Computed properties of ScHfIrCo (F-43m)

The starting structure is a calculated one from the Alexandria database (agm001383869).

Method
PBEsol: plane-wave DFT (VASP), gave the structure
HSE06: hybrid DFT (VASP), at the PBEsol geometry
r2SCAN+SOC: meta-GGA DFT (VASP), at the PBEsol geometry

Computing times, on virtual CPUs of a shared AMD EPYC server
Method | k-points | One run
PBEsol (VASP) | 9×9×9 | not given
r2SCAN+SOC (VASP) | 9×9×9 | not given
MS-PBEl (VASP) | 9×9×9 | not given
r2SCAN (GPAW) | 9×9×9 | 4.6 min on 4 CPUs
HSE06 (VASP) | 8×8×8 | not given
PBEsol+DMFT (w2dynamics) | 10×10×10 | not given
One run is the wall time to compute the 4-atom cell from scratch, at fixed geometry with those k-points, plus any analysis of its bands, orbitals and charges, which differs between methods. HSE06 (VASP) takes its exact exchange from every second k-point along each axis. DMFT's k-points and times are for primitive cells, which can have fewer atoms, and one run covers its bands and all the iterations of its loop.

The orbital moments come from the runs for the magnetic anisotropy, which add spin-orbit coupling to each method's collinear density on a finer k-mesh than the one listed (in the first method, 12×12×12), with the spins along a cube axis. The element is Co. Such a moment is a mean over its atoms, is positive along an atom's spin, and counts only what lies near the atom, in a way that differs between programs. In tests, PBEsol's were about right for Ni, but 25 to 40% below the measured ones for Fe and Co. HSE06 tends to make a metal's bands too wide and its moments too large, so a GGA is often nearer to measurement. Bulk ScHfIrCo was computed with parallel spins. At its relaxed geometry under PBEsol, the lower of two antiparallel starts ends within 15 meV per magnetic atom, so the true order is left open.

Structure
The crystal is cubic (F-43m). Its primitive cell in POSCAR format:
ScHfIrCo
1.0
-3.1681 -2.2402 -2.2402
0 -4.4804 0
-3.1681 -2.2402 2.2402
Sc Co Hf Ir
1 1 1 1
Direct
0 0 0
0.75 0.75 0.75
0.5 0.5 0.5
0.25 0.25 0.25

Properties
Property | Method and value
Formation energy (eV/atom) | PBEsol gives −0.721
Spin moment per atom (μB) | PBEsol gives 0.20, HSE06 gives 0.26, r2SCAN+SOC gives 0.26
Volume per atom (Å³) | PBEsol gives 15.90
Orbital moment of the most magnetic element (μB) | PBEsol gives 0.044

It has no band gap in PBEsol. It has none in HSE06 either. Dynamical mean-field theory (PBEsol+DMFT in w2dynamics; U = 7.3 eV and J = 0.88 eV on Co d) describes the paramagnet at 600 K. Such results depend on U and J. The paramagnet is a metal whose quasiparticles are damped, so its mass enhancement is rough. It has a mass enhancement of 1.9 and no large unscreened d moment.

Stability
At 0 K, PBEsol finds no imaginary vibration at the zone centre.